Ta4Mo2C5 (C2)

This crystal was derived from Nb6C5 (C2/m) by replacing Nb by Mo, then replacing 66.7% of the Mo by Ta in an ordered pattern.

Structure relaxed by r2SCAN in our DFT code. Also run on that structure: the hybrid HSE06 (our DFT code). Relaxed separately: the machine-learned potential PET-MAD-S 1.6.

Computing times, on virtual CPUs of a shared AMD EPYC server
Method | k-points | One run
r2SCAN (our DFT code) | 8×8×7 | 2.6 min on 1 CPU
r2SCAN (VASP) | 8×8×7 | not given
r2SCAN+rVV10 (our DFT code) | 8×8×7 | 88 s on 1 CPU
HSE06 (our DFT code) | 8×8×7 | 78 s on 8 CPUs
PET-MAD-S 1.6 | n/a | under 1 s on 1 CPU
One run is the wall time to compute the 11-atom cell from scratch, at fixed geometry with those k-points, plus any analysis of its bands, orbitals and charges, which differs between methods.

The formation energy's elemental references include diamond-cubic C. HSE06 tends to make a metal's bands too wide and its moments too large, so a GGA is often nearer to measurement. The density of states is a broadened average over interpolated bands, and can be 20% or more from the value at the Fermi level itself.

Formation energy (eV/atom): r2SCAN gives −0.527, PET-MAD-S 1.6 gives −0.511
Volume per atom (Å³): r2SCAN gives 11.78, PET-MAD-S 1.6 gives 11.76
Bulk modulus (GPa): PET-MAD-S 1.6 gives 203
Density of states within 0.4 eV of E_F (states/eV per atom): r2SCAN gives 0.37, HSE06 gives 0.32

It has no band gap in r2SCAN, and the states at the Fermi level are mainly Mo d and Ta d. It has none in HSE06 either.

At 0 K, PET-MAD-S 1.6 finds no imaginary vibration at the zone centre. Its r2SCAN energy of mixing from Mo6C5 and Ta6C5 in the C2/m structure is −15 meV/atom.

{"space_group": "C2 (No. 5)", "abc_angstrom": [5.399, 9.492, 5.379], "angles": [90, 109.95, 90], "sites": [["C", "2a", 0, 0.0034, 0], ["C", "2a", 0, 0.3358, 0], ["C", "2a", 0, 0.6616, 0], ["C", "2b", 0, 0.1663, 0.5], ["C", "2b", 0, 0.8385, 0.5], ["Ta", "4c", 0.2636, 0.4985, 0.2366], ["Ta", "4c", 0.245, 0.1776, 0.2483], ["Mo", "4c", 0.236, 0.821, 0.2382]]}